Computed properties of InBPAs (P-4m2)

This crystal was modelled from InGaPAs (P-4m2; itself made from InP by substitution) by replacing Ga by B.

How was it computed?
PBE: plane-wave DFT, gave the structure
PET-MAD-S 1.6: machine-learned potential, relaxed for itself

Computing times, on virtual CPUs of a shared Intel Xeon (Granite Rapids) server
Method | k-points | One run
PBE | 9×9×3 | 46 s on 1 CPU
r2SCAN+SOC | 9×9×3 | 7.9 min on 1 CPU
PET-MAD-S 1.6 | n/a | under 1 s on 1 CPU
One run is the wall time to compute the 8-atom cell from scratch, at fixed geometry with those k-points, plus any analysis of its bands, orbitals and charges, which differs between methods.

The formation energy's elemental references include orthorhombic P. The hardness isn't simulated, but is estimated as 0.151 times the shear modulus, by Teter's empirical rule. In tests on known covalent crystals, that was typically within 20% of the measured hardness, and at times 50% off. It leaves out the hardening of real samples by alloying, dopants and other defects.

Where are the atoms?
The crystal is tetragonal (P-4m2). Its primitive cell in JSON:
{"lattice_angstrom": [[3.6981, 0.0, 0.0], [0.0, 3.6981, 0.0], [0.0, 0.0, 11.337]], "species": ["P", "P", "B", "B", "As", "As", "In", "In"], "fractional": [[0.0, 0.0, 0.5], [0.0, 0.0, 0.0], [0.5, 0.0, 0.4076], [0.0, 0.5, 0.5924], [0.5, 0.5, 0.3081], [0.5, 0.5, 0.6919], [0.5, 0.0, 0.8526], [0.0, 0.5, 0.1474]]}

What does the calculation predict?
Property | Method and value
Formation energy (eV/atom) | PBE gives 0.117, PET-MAD-S 1.6 gives −0.004
Volume per atom (Å³) | PBE gives 19.38, PET-MAD-S 1.6 gives 18.93
Bulk modulus (GPa) | PBE gives 83, PET-MAD-S 1.6 gives 93
Vickers hardness estimate (GPa) | PBE gives 6.1, PET-MAD-S 1.6 gives 7.2

It has no band gap in PBE.

What is known of its stability?
At 0 K, PBE finds no imaginary vibration at the zone centre. In PBE it is unstable against its elements.